Relaxed structures: KMnP

Hydrostatic pressure was applied to KMnP. The atoms and the lattice relaxed at each pressure.

KMnP (P4/nmm), at 2 GPa, spin-polarized, not the ground state, relaxed in PBE (VASP):
{"group": "P4/nmm", "origin": 2, "cell": {"a": 3.747, "c": 9.855}, "sites": [["K", "2c", 0.25, 0.25, 0.3141], ["Mn", "2a", 0.25, 0.75, 0], ["P", "2c", 0.25, 0.25, 0.8691]]}

KMnP (P4/nmm), at 4 GPa, spin-polarized, not the ground state, relaxed in PBE (VASP):
{"group": "P4/nmm", "origin": 2, "cell": {"a": 3.734, "c": 8.24}, "sites": [["K", "2c", 0.25, 0.25, 0.3514], ["Mn", "2a", 0.25, 0.75, 0], ["P", "2c", 0.25, 0.25, 0.8405]]}

KMnP (P4/nmm), at 8 GPa, spin-polarized, not the ground state, relaxed in PBE (VASP):
{"group": "P4/nmm", "origin": 2, "cell": {"a": 3.689, "c": 7.711}, "sites": [["K", "2c", 0.25, 0.25, 0.3678], ["Mn", "2a", 0.25, 0.75, 0], ["P", "2c", 0.25, 0.25, 0.8276]]}
